Relaxed structures: Mn2TiS4

Films of Mn2TiS4 with (010) faces were cut to different thicknesses. Each has the bulk's composition, and bare surfaces. Indices refer to the conventional cell of the ordered crystal (C2/m). The in-plane lattice was held at the bulk's, and all atoms relaxed.

Mn2TiS4 (C2/m), spin-polarized, relaxed in r2SCAN (doubtful):
{"group": "C2/m", "cell": {"a": 12.759, "b": 3.564, "c": 6.297, "beta": 117.41}, "sites": [["Mn", "4i", 0.226, 0.5, 0.7058], ["S", "4i", 0.1155, 0, 0.4281], ["S", "4i", 0.131, 0.5, 0.9771], ["Ti", "2a", 0, 0, 0]]}

The (010) surface of Mn2TiS4 (C2/m), 4.9 Å film, spin-polarized, relaxed in PBEsol:
21
Lattice="11.0058 -0.0003 0 -0.1188 5.871 0 0 0 16.2846" pbc="T T F"
S 7.192 1.633 6.006
S 3.695 4.237 6.006
S 1.605 0.729 6.511
S 9.281 5.142 6.511
Ti 5.443 2.935 6.788
Mn 2.64 2.582 7.026
Mn 8.247 3.289 7.026
Ti 0 0 8.142
Mn 8.136 0.594 8.142
S 4.313 1.381 8.142
S 9.852 2.207 8.142
S 1.035 3.663 8.142
S 6.574 4.49 8.142
Mn 2.751 5.277 8.142
Mn 2.64 2.582 9.259
Mn 8.247 3.289 9.259
Ti 5.443 2.935 9.497
S 1.605 0.729 9.774
S 9.281 5.142 9.774
S 7.192 1.633 10.279
S 3.695 4.237 10.279

The (010) surface of Mn2TiS4 (C2/m), 4.9 Å film, spin-polarized, relaxed in r2SCAN (doubtful):
21
Lattice="11.3358 -0.1054 0 -0.1784 6.293 0 0 0 16.2846" pbc="T T F"
S 7.221 1.739 5.877
S 3.936 4.448 5.877
S 1.561 0.647 6.408
S 9.597 5.541 6.408
Mn 2.409 2.801 6.565
Mn 8.748 3.387 6.565
Ti 5.579 3.094 6.681
Ti 0 0 8.142
Mn 8.334 0.358 8.142
S 4.364 1.701 8.142
S 10.073 2.127 8.142
S 1.085 4.061 8.142
S 6.794 4.486 8.142
Mn 2.823 5.83 8.142
Ti 5.579 3.094 9.603
Mn 2.409 2.801 9.719
Mn 8.748 3.387 9.719
S 1.561 0.647 9.877
S 9.597 5.541 9.877
S 7.221 1.739 10.408
S 3.936 4.448 10.408

The (010) surface of Mn2TiS4 (C2/m), 6.6 Å film, spin-polarized, relaxed in PBEsol:
28
Lattice="11.0058 -0.0003 0 -0.1188 5.871 0 0 0 17.9269" pbc="T T F"
S 7.184 1.578 5.724
S 3.703 4.293 5.724
Ti 5.443 2.935 6.425
S 1.402 0.899 6.627
S 9.485 4.972 6.627
Mn 2.655 2.711 6.965
Mn 8.232 3.16 6.965
Mn 7.995 0.375 7.621
Mn 2.892 5.495 7.621
S 4.385 1.517 7.843
S 6.502 4.354 7.843
Ti 0 0 8.319
S 9.565 1.944 8.259
S 1.322 3.926 8.259
Ti 5.443 2.935 9.608
S 6.885 0.991 9.667
S 4.002 4.88 9.667
S 1.058 1.418 10.084
S 9.829 4.452 10.084
Mn 8.454 2.56 10.306
Mn 2.433 3.311 10.306
Mn 2.789 0.224 10.962
Mn 8.098 5.646 10.962
S 4.042 2.036 11.3
S 6.845 3.835 11.3
Ti 0 0 11.502
S 9.265 1.357 12.203
S 1.622 4.513 12.203

The (010) surface of Mn2TiS4 (C2/m), 6.6 Å film, spin-polarized, relaxed in r2SCAN (doubtful):
28
Lattice="11.3358 -0.1054 0 -0.1784 6.293 0 0 0 17.9269" pbc="T T F"
S 7.106 1.771 5.687
S 4.051 4.417 5.687
S 1.578 0.791 6.227
S 9.58 5.397 6.227
Mn 2.47 2.9 6.734
Mn 8.687 3.288 6.734
Ti 5.579 3.094 6.751
Mn 7.999 0.338 7.553
Mn 3.159 5.85 7.553
Ti 0 0 7.727
S 4.264 1.887 8.142
S 6.893 4.301 8.142
S 9.931 1.852 8.173
S 1.226 4.336 8.173
S 6.983 1.136 9.753
S 1.315 1.207 9.784
S 9.843 4.98 9.784
S 4.174 5.051 9.753
Ti 5.579 3.094 10.2
Mn 8.916 2.651 10.374
Mn 2.242 3.537 10.374
Ti 0 0 11.176
Mn 3.108 0.194 11.193
Mn 8.049 5.993 11.193
S 4.001 2.303 11.699
S 7.156 3.885 11.699
S 9.809 1.218 12.24
S 1.349 4.97 12.24

The (010) surface of Mn2TiS4 (C2/m), 8.2 Å film, spin-polarized, relaxed in PBEsol:
35
Lattice="11.0058 -0.0003 0 -0.1188 5.871 0 0 0 19.5691" pbc="T T F"
S 7.04 1.441 6.038
S 3.847 4.43 6.038
S 1.481 0.829 6.398
S 9.406 5.041 6.398
Ti 5.443 2.935 6.794
Mn 2.575 2.737 6.85
Mn 8.311 3.133 6.85
Mn 8.166 0.32 7.89
Mn 2.721 5.551 7.89
Ti 0 0 8.065
S 4.111 1.696 8.188
S 9.724 2.052 8.169
S 1.163 3.819 8.169
S 6.776 4.175 8.188
S 1.47 0.895 9.785
S 6.978 1.094 9.785
Mn 2.571 2.921 9.785
Ti 5.443 2.935 9.785
Mn 8.316 2.95 9.785
S 3.909 4.777 9.785
S 9.416 4.976 9.785
S 4.111 1.696 11.381
S 9.724 2.052 11.4
S 1.163 3.819 11.4
S 6.776 4.175 11.381
Ti 0 0 11.504
Mn 8.166 0.32 11.679
Mn 2.721 5.551 11.679
Mn 2.575 2.737 12.719
Mn 8.311 3.133 12.719
Ti 5.443 2.935 12.775
S 1.481 0.829 13.171
S 9.406 5.041 13.171
S 7.04 1.441 13.531
S 3.847 4.43 13.531

The (010) surface of Mn2TiS4 (C2/m), 8.2 Å film, spin-polarized, relaxed in r2SCAN (doubtful):
35
Lattice="11.3358 -0.1054 0 -0.1784 6.293 0 0 0 19.5691" pbc="T T F"
S 7.083 1.7 5.708
S 4.074 4.488 5.708
S 1.602 0.737 6.242
S 9.555 5.451 6.242
Mn 2.507 2.869 6.476
Mn 8.65 3.319 6.476
Ti 5.579 3.094 6.694
Mn 8.18 0.336 7.699
Mn 2.978 5.851 7.699
Ti 0 0 7.855
S 10.046 2.005 7.876
S 1.111 4.183 7.876
S 4.241 1.853 8.084
S 6.917 4.334 8.084
S 1.354 0.851 9.785
S 7.194 1.285 9.785
Mn 2.196 3.122 9.785
Ti 5.579 3.094 9.785
Mn 8.961 3.066 9.785
S 3.964 4.903 9.785
S 9.804 5.337 9.785
S 4.241 1.853 11.486
S 6.917 4.334 11.486
Ti 0 0 11.714
S 10.046 2.005 11.694
S 1.111 4.183 11.694
Mn 8.18 0.336 11.871
Mn 2.978 5.851 11.871
Ti 5.579 3.094 12.875
Mn 2.507 2.869 13.093
Mn 8.65 3.319 13.093
S 1.602 0.737 13.327
S 9.555 5.451 13.327
S 7.083 1.7 13.861
S 4.074 4.488 13.861
